Relaxed structures: Nb3Co4Ge4

In Nb3Co4Ge4, every Co atom was replaced by Ti, Ru or Ir. Each began in the structure of Nb3Co4Ge4, and the atoms and the lattice relaxed within its symmetry.

Nb3Ti4Ge4 (Immm), relaxed in PBEsol (GPAW):
{"group": "Immm", "cell": {"a": 3.352, "b": 7.517, "c": 14.362}, "sites": [["Ge", "4h", 0, 0.2014, 0.5], ["Ge", "4i", 0, 0, 0.2505], ["Nb", "2a", 0, 0, 0], ["Nb", "4j", 0, 0.5, 0.1082], ["Ti", "8l", 0, 0.3067, 0.3318]]}

Nb3Ru4Ge4 (Immm), relaxed in PBEsol (GPAW):
{"group": "Immm", "cell": {"a": 3.87, "b": 6.794, "c": 12.877}, "sites": [["Ge", "4h", 0, 0.2, 0.5], ["Ge", "4i", 0, 0, 0.2147], ["Nb", "2a", 0, 0, 0], ["Nb", "4j", 0, 0.5, 0.1197], ["Ru", "8l", 0, 0.2972, 0.3244]]}

Nb3Ir4Ge4 (Immm), relaxed in PBEsol (GPAW):
{"group": "Immm", "cell": {"a": 3.941, "b": 6.838, "c": 12.829}, "sites": [["Ge", "4h", 0, 0.1948, 0.5], ["Ge", "4i", 0, 0, 0.2112], ["Ir", "8l", 0, 0.2918, 0.3245], ["Nb", "2a", 0, 0, 0], ["Nb", "4j", 0, 0.5, 0.117]]}

Nb3Ti4Ge4 (Immm), held on the lattice of Nb3Co4Ge4, relaxed in r2SCAN (VASP):
{"group": "Immm", "cell": {"a": 3.762, "b": 6.47, "c": 12.43}, "sites": [["Ge", "4h", 0, 0.1902, 0.5], ["Ge", "4i", 0, 0, 0.22], ["Nb", "2a", 0, 0, 0], ["Nb", "4j", 0, 0.5, 0.1203], ["Ti", "8l", 0, 0.3027, 0.3274]]}

Nb3Ti4Ge4 (Immm), held on the lattice of Nb3Co4Ge4, relaxed in PBEsol (GPAW):
{"group": "Immm", "cell": {"a": 3.752, "b": 6.446, "c": 12.399}, "sites": [["Ge", "4h", 0, 0.191, 0.5], ["Ge", "4i", 0, 0, 0.2198], ["Nb", "2a", 0, 0, 0], ["Nb", "4j", 0, 0.5, 0.1203], ["Ti", "8l", 0, 0.3027, 0.3272]]}
